Relaxed structures: Sr2CoNbO6

In Sr2CoNbO6, one O atom in 24 was replaced by S, Cl or As. All runs used one cell of 40 atoms, in which the atoms and the lattice relaxed.

S substituting for O in Sr2CoNbO6 (Fm-3m), 1 in 24, relaxed in r2SCAN:
40
Lattice="0.0075 0.0114 7.7677 8.0034 0.008 0.0078 0.0077 7.7682 0.0114" pbc="T T T"
Nb 4.065 0.027 0.023
O 2.004 0.053 0.044
O 5.971 3.923 0.138
Sr 2.026 1.94 1.934
Sr 6.051 1.914 1.908
O 0.008 3.872 1.944
O 3.931 3.886 1.895
Sr 6.035 5.832 1.925
Sr 2.051 5.883 1.864
O 8.005 7.765 1.918
O 4.061 7.774 1.985
O 6.007 3.71 3.702
O 5.97 0.141 3.913
O 0.006 1.948 3.864
O 3.935 1.9 3.886
Nb 4.162 3.877 3.872
Co 7.825 3.873 3.868
O 7.713 5.813 3.875
O 4.244 5.858 3.879
O 2.018 7.649 3.869
Co 4.052 7.766 3.896
Nb 8.004 7.755 3.891
S 1.849 4.069 4.066
Sr 6.033 1.928 5.825
O 7.712 3.877 5.808
O 4.011 7.778 5.821
Sr 2.049 1.864 5.876
O 4.247 3.89 5.852
Sr 6.018 5.862 5.859
O 0.063 7.768 5.864
Sr 2.081 6.002 6
O 2.018 3.868 7.642
Co 0.03 0.011 7.764
O 8.001 1.922 7.764
O 4.066 1.99 7.765
Co 4.052 3.901 7.76
Nb 8.004 3.895 7.75
O 4.006 5.826 7.777
O 0.068 5.868 7.759
O 6.071 7.76 7.76

S substituting for O in Sr2CoNbO6 (Fm-3m), 1 in 24, relaxed in PBEsol:
40
Lattice="0.011 0.0178 7.725 7.9387 0.0111 0.0115 0.0106 7.7244 0.0178" pbc="T T T"
Nb 4.031 0.033 0.029
O 1.982 0.066 0.06
O 5.919 3.91 0.17
Sr 2.013 1.944 1.939
Sr 6.012 1.895 1.892
O 0.046 3.845 1.942
O 3.857 3.875 1.881
Sr 2.037 5.844 1.859
Sr 5.989 5.8 1.919
O 7.935 7.728 1.911
O 4.043 7.728 1.994
O 5.96 3.655 3.652
O 0.047 1.946 3.847
Co 7.768 3.852 3.848
O 2.017 7.58 3.847
O 5.919 0.175 3.904
O 3.856 1.885 3.864
Nb 4.123 3.857 3.853
O 4.238 5.832 3.87
O 7.632 5.776 3.855
Co 4.019 7.724 3.884
Nb 7.949 7.713 3.879
S 1.827 4.09 4.085
O 3.966 0.023 5.774
Sr 2.038 1.864 5.839
Sr 5.99 1.923 5.796
O 4.238 3.867 5.829
O 7.633 3.863 5.773
Sr 5.969 5.839 5.837
O 0.079 7.723 5.843
Sr 2.073 5.997 5.993
O 2.017 3.85 7.577
Co 0.034 0.018 7.721
O 7.934 1.915 7.72
O 4.044 1.998 7.73
Co 4.02 3.888 7.72
Nb 7.949 3.882 7.71
O 0.081 5.847 7.725
O 3.976 5.796 7.738
O 6.041 7.719 7.717

Cl substituting for O in Sr2CoNbO6 (Fm-3m), 1 in 24, spin-polarized, relaxed in r2SCAN:
40
Lattice="0.0118 0.0355 8.0111 8.2287 0.0004 0.0122 0.0007 7.7695 0.0354" pbc="T T T"
Co 8.227 0.023 0.03
Nb 4.154 0.063 0.043
O 2.137 0.144 0.082
O 4.241 2.013 0.098
O 0.137 5.884 0.121
O 6.22 4.018 0.293
Sr 6.279 1.847 1.889
Sr 2.08 5.919 1.94
Sr 2.063 1.96 2.011
O 0.18 3.762 1.96
Sr 6.18 5.891 1.996
O 4.177 7.717 2.024
O 8.196 0.091 2.057
O 3.841 3.975 2.101
O 6.145 3.508 3.7
O 7.785 5.795 3.947
O 3.794 1.939 3.983
Co 8.013 3.838 3.984
Nb 4.362 3.85 3.991
O 1.957 7.485 4.019
O 6.221 0.29 4.068
O 0.214 1.968 4.14
O 4.495 5.833 4.074
Nb 8.228 7.731 4.063
Co 4.172 7.779 4.063
Cl 1.957 4.282 4.347
Sr 6.257 1.918 6.043
O 4.441 3.819 5.953
O 0.044 7.679 6.025
O 4.066 0.091 6.075
Sr 2.089 1.9 6.058
O 7.831 3.973 6.094
Sr 6.164 5.903 6.095
Sr 2.085 6.128 6.323
O 1.966 3.832 7.764
O 8.113 1.929 7.93
Nb 8.227 3.939 8.009
Co 4.167 3.956 8.026
O 4.012 5.838 7.998
O 6.13 7.712 8.026

Cl substituting for O in Sr2CoNbO6 (Fm-3m), 1 in 24, spin-polarized, relaxed in PBEsol (doubtful):
40
Lattice="0.0048 0.0071 7.8066 7.9837 0.015 0.005 0.0145 7.7287 0.0071" pbc="T T T"
Co 0.008 0.008 0.006
O 1.975 0.114 0.03
Nb 4.054 0.073 0.013
O 7.933 1.912 0.009
O 4.087 2.006 0.035
Co 4.021 3.887 0.01
Nb 7.977 3.883 0.01
O 5.969 3.958 0.048
O 0.087 5.839 0.012
Sr 2.05 5.969 1.768
Sr 1.989 1.923 1.935
Sr 6.076 1.877 1.89
O 4.027 3.887 1.94
Sr 5.998 5.832 1.91
O 7.981 7.73 1.922
O 7.916 3.844 1.987
O 4.011 7.727 1.958
O 6.025 0.317 3.931
O 0.274 1.944 3.913
O 3.596 1.974 3.895
O 6.042 3.422 3.875
Nb 4.23 3.804 3.911
Co 7.813 3.83 3.913
O 4.326 5.754 3.937
O 7.501 5.751 3.914
O 1.917 7.404 3.901
Co 3.998 7.704 3.921
Nb 7.97 7.699 3.92
Cl 1.843 4.326 3.962
O 7.838 3.849 5.844
O 3.961 0.051 5.877
Sr 1.998 1.922 5.887
Sr 6.078 1.895 5.929
O 4.106 3.833 5.888
Sr 6 5.837 5.93
O 0.04 7.715 5.914
Sr 2.053 6.019 6.08
O 2.016 3.835 7.781
O 3.962 5.808 7.8
O 6.059 7.703 7.806

As substituting for O in Sr2CoNbO6 (Fm-3m), 1 in 24, spin-polarized, relaxed in r2SCAN:
40
Lattice="-0.0308 -0.0258 7.9622 8.1799 -0.0993 -0.0324 -0.0936 7.9882 -0.0256" pbc="T T T"
O 8.083 5.913 -0.052
Co 0.01 0.012 0.006
Nb 4.071 7.862 0.02
O 4.039 1.875 0.096
O 2.051 7.902 0.093
O 6.129 3.854 0.203
Sr 2.024 1.909 1.8
Sr 6.314 1.854 1.803
Sr 6.202 6.027 1.774
O 0.101 4.028 1.936
Sr 1.906 6.043 1.911
O 8.124 -0.028 1.975
O 3.816 4.02 1.997
O 4.107 7.653 1.979
O 4.653 1.954 3.718
O 6.026 4.564 3.7
Nb 4.368 3.779 3.848
O 2.023 0.339 3.889
O 7.831 1.967 3.936
Co 7.921 4.099 3.913
O 0.14 6.093 3.928
Nb 8.16 -0.01 3.956
Co 4.048 0.059 3.966
O 2.837 5.21 4.133
O 6.124 7.673 4.063
As 1.789 3.736 4.3
O 4.356 3.739 5.81
O 7.65 3.976 5.942
O 3.995 -0.06 5.959
O 0.131 0.047 5.962
Sr 6.157 1.789 5.973
Sr 6.062 5.948 5.986
Sr 1.821 6.174 6.161
Sr 2.103 1.681 6.295
O 1.886 3.989 7.653
O 4.067 5.886 7.777
O 6.083 -0.057 7.88
O 0.01 2 7.916
Co 4.07 3.891 7.896
Nb 8.09 3.882 7.86

As substituting for O in Sr2CoNbO6 (Fm-3m), 1 in 24, spin-polarized, relaxed in PBEsol (doubtful):
40
Lattice="-0.0164 -0.0332 7.8068 8.1176 -0.118 -0.0172 -0.1127 7.8609 -0.0332" pbc="T T T"
Co 0.023 0.03 0.01
Nb 4.05 7.729 0.011
O 4.003 1.817 0.147
O 6.089 3.755 0.129
O 1.929 7.761 0.081
Sr 6.266 1.835 1.798
Sr 2.02 1.854 1.77
Sr 6.135 5.878 1.759
O 8.082 -0.046 1.898
O -0.009 4.013 1.939
O 3.863 4.004 1.898
Sr 1.9 5.886 1.863
O 4.022 7.471 1.951
O 4.54 1.88 3.613
O 5.988 4.431 3.679
Nb 4.294 3.713 3.788
Co 7.874 3.969 3.829
O 0.097 5.964 3.845
Co 4.024 0.015 3.893
Nb -0.005 0.059 3.905
O 1.993 0.315 3.857
O 7.772 1.964 3.864
O 6.049 7.546 3.951
O 2.858 5.179 4.054
As 1.777 3.642 4.196
O 4.002 -0.025 5.841
O 4.295 3.601 5.751
O 7.673 3.916 5.778
O 0.084 0.032 5.904
Sr 6.123 1.769 5.855
Sr 6.053 5.828 5.866
Sr 1.794 6.039 6.032
Sr 2.121 1.673 6.192
O 1.873 3.939 7.585
O 4.041 5.787 7.557
Co 4.028 3.812 7.747
Nb 8.023 3.809 7.725
O 6.131 -0.065 7.759
O 0.04 1.922 7.778
O 7.966 5.823 7.762
